Relaxed structures: Pb2SeTe

One point defect at a time was put into Pb2SeTe: Se vacancy; Pb vacancy (next to 2 Se and 4 Te); Pb vacancy (next to 4 Se and 2 Te). The perfect cell has 32 atoms. Its lattice was held, and the atoms relaxed.

A neutral Se vacancy in Pb2SeTe (P4mm), 32-atom cell, relaxed in r2SCAN (VASP):
{"group": "I4mm", "cell": {"a": 12.733, "c": 12.909}, "sites": [["Pb", "2a", 0, 0, 0.3172], ["Pb", "2a", 0, 0, 0.8657], ["Pb", "4b", 0, 0.5, 0.3629], ["Pb", "8c", 0.2498, 0.2498, 0.8604], ["Pb", "8d", 0, 0.2463, 0.6272], ["Pb", "8d", 0, 0.2569, 0.1295], ["Se", "2a", 0, 0, 0.6429], ["Se", "4b", 0, 0.5, 0.1324], ["Se", "8c", 0.2493, 0.2493, 0.6334], ["Te", "8d", 0, 0.2451, 0.3806], ["Te", "8d", 0, 0.2509, 0.8823]]}

A neutral Se vacancy in Pb2SeTe (P4mm), 32-atom cell, relaxed in PBEsol (VASP):
{"group": "I4mm", "cell": {"a": 12.565, "c": 12.678}, "sites": [["Pb", "2a", 0, 0, 0.3132], ["Pb", "2a", 0, 0, 0.8644], ["Pb", "4b", 0, 0.5, 0.3676], ["Pb", "8c", 0.2498, 0.2498, 0.8637], ["Pb", "8d", 0, 0.2471, 0.6283], ["Pb", "8d", 0, 0.2561, 0.1301], ["Se", "2a", 0, 0, 0.6383], ["Se", "4b", 0, 0.5, 0.1302], ["Se", "8c", 0.2497, 0.2497, 0.6301], ["Te", "8d", 0, 0.2444, 0.3806], ["Te", "8d", 0, 0.2507, 0.8818]]}

A neutral Se vacancy in Pb2SeTe (P4mm), 32-atom cell, relaxed in LDA (CP2K):
{"group": "I4mm", "cell": {"a": 12.373, "c": 12.52}, "sites": [["Pb", "2a", 0, 0, 0.3107], ["Pb", "2a", 0, 0, 0.8637], ["Pb", "4b", 0, 0.5, 0.3647], ["Pb", "8c", 0.2498, 0.2498, 0.8613], ["Pb", "8d", 0, 0.2472, 0.628], ["Pb", "8d", 0, 0.2552, 0.1296], ["Se", "2a", 0, 0, 0.6388], ["Se", "4b", 0, 0.5, 0.1315], ["Se", "8c", 0.2496, 0.2496, 0.6312], ["Te", "8d", 0, 0.2441, 0.3824], ["Te", "8d", 0, 0.2508, 0.8835]]}

A neutral Pb vacancy (next to 2 Se and 4 Te) in Pb2SeTe (P4mm), 32-atom cell, relaxed in r2SCAN (VASP):
{"group": "I4mm", "cell": {"a": 12.733, "c": 12.909}, "sites": [["Pb", "2a", 0, 0, 0.8739], ["Pb", "4b", 0, 0.5, 0.3584], ["Pb", "8c", 0.2477, 0.2477, 0.357], ["Pb", "8d", 0, 0.2444, 0.1285], ["Pb", "8d", 0, 0.2467, 0.6247], ["Se", "2a", 0, 0, 0.1134], ["Se", "2a", 0, 0, 0.6419], ["Se", "4b", 0, 0.5, 0.1344], ["Se", "8c", 0.2498, 0.2498, 0.1327], ["Te", "8d", 0, 0.2462, 0.3811], ["Te", "8d", 0, 0.2506, 0.8819]]}

A neutral Pb vacancy (next to 2 Se and 4 Te) in Pb2SeTe (P4mm), 32-atom cell, relaxed in PBEsol (VASP):
{"group": "I4mm", "cell": {"a": 12.565, "c": 12.678}, "sites": [["Pb", "2a", 0, 0, 0.8775], ["Pb", "4b", 0, 0.5, 0.3664], ["Pb", "8c", 0.2482, 0.2482, 0.3591], ["Pb", "8d", 0, 0.2462, 0.129], ["Pb", "8d", 0, 0.2467, 0.6254], ["Se", "2a", 0, 0, 0.1171], ["Se", "2a", 0, 0, 0.6407], ["Se", "4b", 0, 0.5, 0.1314], ["Se", "8c", 0.2499, 0.2499, 0.1282], ["Te", "8d", 0, 0.2433, 0.3798], ["Te", "8d", 0, 0.2503, 0.8804]]}

A neutral Pb vacancy (next to 2 Se and 4 Te) in Pb2SeTe (P4mm), 32-atom cell, relaxed in LDA (CP2K):
{"group": "I4mm", "cell": {"a": 12.373, "c": 12.52}, "sites": [["Pb", "2a", 0, 0, 0.8755], ["Pb", "4b", 0, 0.5, 0.3634], ["Pb", "8c", 0.2486, 0.2486, 0.3569], ["Pb", "8d", 0, 0.2461, 0.1284], ["Pb", "8d", 0, 0.2474, 0.6252], ["Se", "2a", 0, 0, 0.1161], ["Se", "2a", 0, 0, 0.6402], ["Se", "4b", 0, 0.5, 0.1326], ["Se", "8c", 0.2499, 0.2499, 0.1294], ["Te", "8d", 0, 0.2426, 0.3815], ["Te", "8d", 0, 0.2504, 0.8822]]}

A neutral Pb vacancy (next to 4 Se and 2 Te) in Pb2SeTe (P4mm), 32-atom cell, relaxed in r2SCAN (VASP):
{"group": "I4mm", "cell": {"a": 12.733, "c": 12.909}, "sites": [["Pb", "2a", 0, 0, 0.6291], ["Pb", "4b", 0, 0.5, 0.1297], ["Pb", "8c", 0.2453, 0.2453, 0.1264], ["Pb", "8d", 0, 0.2462, 0.8581], ["Pb", "8d", 0, 0.2481, 0.3516], ["Se", "8d", 0, 0.2492, 0.6361], ["Se", "8d", 0, 0.2601, 0.133], ["Te", "2a", 0, 0, 0.3787], ["Te", "2a", 0, 0, 0.8899], ["Te", "4b", 0, 0.5, 0.384], ["Te", "8c", 0.2497, 0.2497, 0.3817]]}

A neutral Pb vacancy (next to 4 Se and 2 Te) in Pb2SeTe (P4mm), 32-atom cell, relaxed in PBEsol (VASP):
{"group": "I4mm", "cell": {"a": 12.565, "c": 12.678}, "sites": [["Pb", "2a", 0, 0, 0.6331], ["Pb", "4b", 0, 0.5, 0.1289], ["Pb", "8c", 0.2466, 0.2466, 0.127], ["Pb", "8d", 0, 0.2466, 0.8621], ["Pb", "8d", 0, 0.2482, 0.353], ["Se", "8d", 0, 0.2491, 0.6335], ["Se", "8d", 0, 0.2593, 0.1284], ["Te", "2a", 0, 0, 0.3824], ["Te", "2a", 0, 0, 0.8961], ["Te", "4b", 0, 0.5, 0.3817], ["Te", "8c", 0.2495, 0.2495, 0.3811]]}

A neutral Pb vacancy (next to 4 Se and 2 Te) in Pb2SeTe (P4mm), 32-atom cell, relaxed in LDA (CP2K):
{"group": "I4mm", "cell": {"a": 12.373, "c": 12.52}, "sites": [["Pb", "2a", 0, 0, 0.633], ["Pb", "4b", 0, 0.5, 0.1294], ["Pb", "8c", 0.2464, 0.2464, 0.1261], ["Pb", "8d", 0, 0.2463, 0.8592], ["Pb", "8d", 0, 0.2487, 0.3522], ["Se", "8d", 0, 0.2489, 0.6335], ["Se", "8d", 0, 0.2591, 0.1298], ["Te", "2a", 0, 0, 0.3845], ["Te", "2a", 0, 0, 0.8999], ["Te", "4b", 0, 0.5, 0.3833], ["Te", "8c", 0.2496, 0.2496, 0.3819]]}
